Relaxed structures: TiTa2Mo6

Films of TiTa2Mo6 were cut with (10-10) or (11-20) faces. Each has the bulk's composition, and bare surfaces. Indices refer to the conventional cell of the ordered crystal (P-31m). On the hexagonal axes of the simpler crystal in which Ti and Ta aren't told apart, (10-10) is of the type {11-20} and (11-20) is of the type {10-10}. The in-plane lattice was held at the bulk's, and all atoms relaxed.

The (10-10) surface of TiTa2Mo6 (P-31m), 13.3 Å film, relaxed in r2SCAN:
18
Lattice="7.7259 0 0 0 2.8071 0 0 0 24.0747" pbc="T T F"
Ta 0 0 6.453
Mo 2.576 0.989 6.593
Mo 5.15 1.818 6.593
Ti 3.863 0 8.683
Mo 6.432 0.969 8.672
Mo 1.294 1.839 8.672
Ta 0 0 10.923
Mo 2.583 0.97 10.915
Mo 5.143 1.837 10.915
Ta 3.863 0 13.152
Mo 6.446 0.97 13.16
Mo 1.28 1.837 13.16
Ti 0 0 15.392
Mo 2.569 0.969 15.403
Mo 5.157 1.839 15.403
Mo 6.439 0.989 17.482
Mo 1.287 1.818 17.482
Ta 3.863 0 17.622

The (10-10) surface of TiTa2Mo6 (P-31m), 13.3 Å film, relaxed in PBEsol:
18
Lattice="7.6828 0 0 0 2.7795 0 0 0 24.0747" pbc="T T F"
Ta 0 0 6.483
Mo 2.568 0.964 6.624
Mo 5.115 1.815 6.624
Ti 3.841 0 8.702
Mo 6.398 0.957 8.692
Mo 1.285 1.822 8.692
Ta 0 0 10.93
Mo 2.57 0.953 10.919
Mo 5.113 1.826 10.919
Ta 3.841 0 13.145
Mo 6.411 0.953 13.156
Mo 1.272 1.826 13.156
Ti 0 0 15.373
Mo 2.557 0.957 15.382
Mo 5.126 1.822 15.382
Mo 6.409 0.964 17.451
Mo 1.274 1.815 17.451
Ta 3.841 0 17.592

The (11-20) surface of TiTa2Mo6 (P-31m), 7.7 Å film, relaxed in r2SCAN:
18
Lattice="2.8071 0 0 0 13.3817 0 0 0 19.4277" pbc="T T F"
Mo 1.081 0 6.652
Mo 1.087 4.525 6.72
Mo 1.087 8.857 6.72
Ta 0.02 2.257 7.708
Ta 0.02 11.125 7.708
Ti 2.795 6.691 7.795
Mo 1.845 0 9.012
Mo 1.832 4.476 9.078
Mo 1.832 8.906 9.078
Mo 0.975 2.215 10.35
Mo 0.975 11.167 10.35
Mo 0.962 6.691 10.416
Ti 0.012 0 11.632
Ta 2.787 4.434 11.719
Ta 2.787 8.948 11.719
Mo 1.72 2.166 12.708
Mo 1.72 11.216 12.708
Mo 1.726 6.691 12.776

The (11-20) surface of TiTa2Mo6 (P-31m), 7.7 Å film, relaxed in PBEsol:
18
Lattice="2.7795 0 0 0 13.307 0 0 0 19.4277" pbc="T T F"
Mo 1.055 0 6.666
Mo 1.056 4.504 6.737
Mo 1.056 8.803 6.737
Ta 0.021 2.245 7.718
Ta 0.021 11.062 7.718
Ti 0.002 6.654 7.814
Mo 1.832 0 9.022
Mo 1.819 4.452 9.089
Mo 1.819 8.855 9.089
Mo 0.96 2.202 10.339
Mo 0.96 11.105 10.339
Mo 0.948 6.654 10.405
Ti 2.778 0 11.614
Ta 2.759 4.409 11.71
Ta 2.759 8.898 11.71
Mo 1.724 2.15 12.691
Mo 1.724 11.157 12.691
Mo 1.724 6.654 12.762
